Relaxed structures: NbVO4

A uniaxial stress strained NbVO4 along [001]. Positive strain is tensile. The atoms and the rest of the lattice relaxed, so that the only stress is the imposed one.

NbVO4 (I41md), -1.5% uniaxial strain along [001], spin-polarized, relaxed in PBEsol:
{"group": "I4_1md", "cell": {"a": 6.654, "c": 5.799}, "sites": [["Nb", "4a", 0, 0, 0.7629], ["O", "8b", 0, 0.2933, 0.2494], ["O", "8b", 0, 0.3002, 0.7451], ["V", "4a", 0, 0, 0.2483]]}

NbVO4 (I41md), -3% uniaxial strain along [001], spin-polarized, relaxed in PBEsol:
{"group": "I4_1md", "cell": {"a": 6.684, "c": 5.711}, "sites": [["Nb", "4a", 0, 0, 0.762], ["O", "8b", 0, 0.2921, 0.2505], ["O", "8b", 0, 0.2989, 0.7446], ["V", "4a", 0, 0, 0.2476]]}

NbVO4 (I41md), -4.5% uniaxial strain along [001], spin-polarized, relaxed in PBEsol:
{"group": "I4_1md", "cell": {"a": 6.712, "c": 5.622}, "sites": [["Nb", "4a", 0, 0, 0.7604], ["O", "8b", 0, 0.2907, 0.2527], ["O", "8b", 0, 0.2973, 0.744], ["V", "4a", 0, 0, 0.2462]]}

NbVO4 (I41md), -4.5% uniaxial strain along [001], other dimensions held, spin-polarized, relaxed in PBEsol:
{"group": "I4_1md", "cell": {"a": 6.625, "c": 5.622}, "sites": [["Nb", "4a", 0, 0, 0.7606], ["O", "8b", 0, 0.2899, 0.2542], ["O", "8b", 0, 0.2974, 0.7431], ["V", "4a", 0, 0, 0.245]]}
